Relaxed structures: Zr5BSn3

In Zr5BSn3, one Sn atom in 12 was replaced by In or Bi. All runs used one cell of 36 atoms, in which the atoms and the lattice relaxed.

In substituting for Sn in Zr5BSn3 (P63/mcm), 1 in 12, relaxed in r2SCAN:
{"group": "Amm2", "cell": {"a": 11.667, "b": 14.813, "c": 8.553}, "sites": [["B", "4c", 0.124, 0, 0.0003], ["B", "4c", 0.3746, 0, 0.9987], ["In", "2b", 0.5, 0, 0.6019], ["Sn", "2a", 0, 0, 0.6018], ["Sn", "4c", 0.2522, 0, 0.3991], ["Sn", "4d", 0, 0.1994, 0.1993], ["Sn", "4e", 0.5, 0.199, 0.199], ["Sn", "8f", 0.2497, 0.1992, 0.8007], ["Zr", "2a", 0, 0, 0.2307], ["Zr", "2b", 0.5, 0, 0.2279], ["Zr", "4c", 0.2485, 0, 0.7712], ["Zr", "4d", 0, 0.1155, 0.8852], ["Zr", "4e", 0.5, 0.1149, 0.8853], ["Zr", "8f", 0.125, 0.1664, 0.4999], ["Zr", "8f", 0.2492, 0.1148, 0.1149], ["Zr", "8f", 0.375, 0.1672, 0.4997]]}

In substituting for Sn in Zr5BSn3 (P63/mcm), 1 in 12, relaxed in PBEsol:
{"group": "Amm2", "cell": {"a": 11.515, "b": 14.678, "c": 8.476}, "sites": [["B", "4c", 0.1254, 0, 0.9987], ["B", "4c", 0.3761, 0, 0.0004], ["In", "2a", 0, 0, 0.6024], ["Sn", "2b", 0.5, 0, 0.6021], ["Sn", "4c", 0.2479, 0, 0.3987], ["Sn", "4d", 0, 0.1989, 0.1989], ["Sn", "4e", 0.5, 0.1993, 0.1991], ["Sn", "8f", 0.2503, 0.199, 0.8009], ["Zr", "2a", 0, 0, 0.2291], ["Zr", "2b", 0.5, 0, 0.232], ["Zr", "4c", 0.2516, 0, 0.7698], ["Zr", "4d", 0, 0.1156, 0.8848], ["Zr", "4e", 0.5, 0.1161, 0.8845], ["Zr", "8f", 0.1249, 0.1672, 0.4997], ["Zr", "8f", 0.2507, 0.1155, 0.1156], ["Zr", "8f", 0.375, 0.1664, 0.4999]]}

Bi substituting for Sn in Zr5BSn3 (P63/mcm), 1 in 12, relaxed in r2SCAN:
{"group": "Amm2", "cell": {"a": 11.668, "b": 14.808, "c": 8.564}, "sites": [["B", "4c", 0.1256, 0, 0.9996], ["B", "4c", 0.3752, 0, 0.0001], ["Bi", "2a", 0, 0, 0.6012], ["Sn", "2b", 0.5, 0, 0.6012], ["Sn", "4c", 0.2521, 0, 0.3979], ["Sn", "4d", 0, 0.2, 0.2007], ["Sn", "4e", 0.5, 0.1994, 0.1995], ["Sn", "8f", 0.2503, 0.1994, 0.8002], ["Zr", "2a", 0, 0, 0.2273], ["Zr", "2b", 0.5, 0, 0.23], ["Zr", "4c", 0.2517, 0, 0.77], ["Zr", "4d", 0, 0.1162, 0.888], ["Zr", "4e", 0.5, 0.1151, 0.885], ["Zr", "8f", 0.1259, 0.1679, 0.4994], ["Zr", "8f", 0.2498, 0.1153, 0.115], ["Zr", "8f", 0.375, 0.1669, 0.5]]}

Bi substituting for Sn in Zr5BSn3 (P63/mcm), 1 in 12, relaxed in PBEsol:
{"group": "Amm2", "cell": {"a": 11.527, "b": 14.672, "c": 8.483}, "sites": [["B", "4c", 0.1256, 0, 0.9997], ["B", "4c", 0.3751, 0, 0.0002], ["Bi", "2a", 0, 0, 0.6012], ["Sn", "2b", 0.5, 0, 0.6013], ["Sn", "4c", 0.252, 0, 0.3978], ["Sn", "4d", 0, 0.1998, 0.2005], ["Sn", "4e", 0.5, 0.1992, 0.1994], ["Sn", "8f", 0.2504, 0.1992, 0.8003], ["Zr", "2a", 0, 0, 0.2289], ["Zr", "2b", 0.5, 0, 0.2314], ["Zr", "4c", 0.2515, 0, 0.7688], ["Zr", "4d", 0, 0.1168, 0.8872], ["Zr", "4e", 0.5, 0.1157, 0.8843], ["Zr", "8f", 0.1259, 0.1679, 0.4993], ["Zr", "8f", 0.2497, 0.116, 0.1157], ["Zr", "8f", 0.3751, 0.1669, 0.5]]}
